Relaxed structures: NiGaO3

In NiGaO3, every Ni atom was replaced by Sc, Mn, Fe or In. Each began in the structure of NiGaO3, and the atoms and the lattice relaxed within its symmetry.

NiGaO3 (P63/mmc), spin-polarized, relaxed in optB86b-vdW (VASP):
{"group": "P6_3/mmc", "cell": {"a": 3.152, "c": 11.68}, "sites": [["Ga", "2c", "1/3", "2/3", 0.25], ["Ni", "2a", 0, 0, 0], ["O", "2b", 0, 0, 0.25], ["O", "4f", "1/3", "2/3", 0.0758]]}

ScGaO3 (P63/mmc), unstable to distortion according to a learned potential, relaxed in optB86b-vdW (VASP):
{"group": "P6_3/mmc", "cell": {"a": 3.302, "c": 11.802}, "sites": [["Ga", "2c", "1/3", "2/3", 0.25], ["O", "2b", 0, 0, 0.25], ["O", "4f", "1/3", "2/3", 0.0836], ["Sc", "2a", 0, 0, 0]]}

MnGaO3 (P63/mmc), spin-polarized, unstable to distortion according to a learned potential, relaxed in PBEsol (our DFT code):
{"group": "P6_3/mmc", "cell": {"a": 3.199, "c": 11.675}, "sites": [["Ga", "2c", "1/3", "2/3", 0.25], ["Mn", "2a", 0, 0, 0], ["O", "2b", 0, 0, 0.25], ["O", "4f", "1/3", "2/3", 0.0785]]}

MnGaO3 (P63/mmc), spin-polarized, unstable to distortion according to a learned potential, relaxed in optB86b-vdW (VASP):
{"group": "P6_3/mmc", "cell": {"a": 3.214, "c": 11.764}, "sites": [["Ga", "2c", "1/3", "2/3", 0.25], ["Mn", "2a", 0, 0, 0], ["O", "2b", 0, 0, 0.25], ["O", "4f", "1/3", "2/3", 0.0789]]}

MnGaO3 (P63/mmc), spin-polarized, unstable to distortion according to a learned potential, relaxed in r2SCAN (our DFT code):
{"group": "P6_3/mmc", "cell": {"a": 3.199, "c": 11.731}, "sites": [["Ga", "2c", "1/3", "2/3", 0.25], ["Mn", "2a", 0, 0, 0], ["O", "2b", 0, 0, 0.25], ["O", "4f", "1/3", "2/3", 0.0797]]}

MnGaO3 (P63/mmc), spin-polarized, unstable to distortion according to a learned potential, relaxed in HSE06 (our DFT code):
{"group": "P6_3/mmc", "cell": {"a": 3.203, "c": 11.738}, "sites": [["Ga", "2c", "1/3", "2/3", 0.25], ["Mn", "2a", 0, 0, 0], ["O", "2b", 0, 0, 0.25], ["O", "4f", "1/3", "2/3", 0.0796]]}

FeGaO3 (P63/mmc), spin-polarized, not the ground state, relaxed in PBEsol (our DFT code):
{"group": "P6_3/mmc", "cell": {"a": 3.19, "c": 11.858}, "sites": [["Fe", "2a", 0, 0, 0], ["Ga", "2c", "1/3", "2/3", 0.25], ["O", "2b", 0, 0, 0.25], ["O", "4f", "1/3", "2/3", 0.0822]]}

FeGaO3 (P63/mmc), spin-polarized, not the ground state, relaxed in optB86b-vdW (VASP):
{"group": "P6_3/mmc", "cell": {"a": 3.206, "c": 11.944}, "sites": [["Fe", "2a", 0, 0, 0], ["Ga", "2c", "1/3", "2/3", 0.25], ["O", "2b", 0, 0, 0.25], ["O", "4f", "1/3", "2/3", 0.0825]]}

FeGaO3 (P63/mmc), spin-polarized, not the ground state, relaxed in HSE06 (our DFT code):
{"group": "P6_3/mmc", "cell": {"a": 3.179, "c": 11.892}, "sites": [["Fe", "2a", 0, 0, 0], ["Ga", "2c", "1/3", "2/3", 0.25], ["O", "2b", 0, 0, 0.25], ["O", "4f", "1/3", "2/3", 0.0821]]}

InGaO3 (P63/mmc), relaxed in optB86b-vdW (VASP):
{"group": "P6_3/mmc", "cell": {"a": 3.343, "c": 12.142}, "sites": [["Ga", "2c", "1/3", "2/3", 0.25], ["In", "2a", 0, 0, 0], ["O", "2b", 0, 0, 0.25], ["O", "4f", "1/3", "2/3", 0.0875]]}

MnGaO3 (P63/mmc), held on the lattice of NiGaO3, spin-polarized, relaxed in PBEsol (our DFT code):
{"group": "P6_3/mmc", "cell": {"a": 3.133, "c": 11.592}, "sites": [["Ga", "2c", "1/3", "2/3", 0.25], ["Mn", "2a", 0, 0, 0], ["O", "2b", 0, 0, 0.25], ["O", "4f", "1/3", "2/3", 0.0791]]}

MnGaO3 (P63/mmc), held on the lattice of NiGaO3, spin-polarized, relaxed in optB86b-vdW (VASP):
{"group": "P6_3/mmc", "cell": {"a": 3.152, "c": 11.68}, "sites": [["Ga", "2c", "1/3", "2/3", 0.25], ["Mn", "2a", 0, 0, 0], ["O", "2b", 0, 0, 0.25], ["O", "4f", "1/3", "2/3", 0.0795]]}

MnGaO3 (P63/mmc), held on the lattice of NiGaO3, spin-polarized, relaxed in r2SCAN (our DFT code):
{"group": "P6_3/mmc", "cell": {"a": 3.129, "c": 11.682}, "sites": [["Ga", "2c", "1/3", "2/3", 0.25], ["Mn", "2a", 0, 0, 0], ["O", "2b", 0, 0, 0.25], ["O", "4f", "1/3", "2/3", 0.0803]]}

MnGaO3 (P63/mmc), held on the lattice of NiGaO3, spin-polarized, relaxed in HSE06 (our DFT code):
{"group": "P6_3/mmc", "cell": {"a": 3.137, "c": 11.722}, "sites": [["Ga", "2c", "1/3", "2/3", 0.25], ["Mn", "2a", 0, 0, 0], ["O", "2b", 0, 0, 0.25], ["O", "4f", "1/3", "2/3", 0.0802]]}
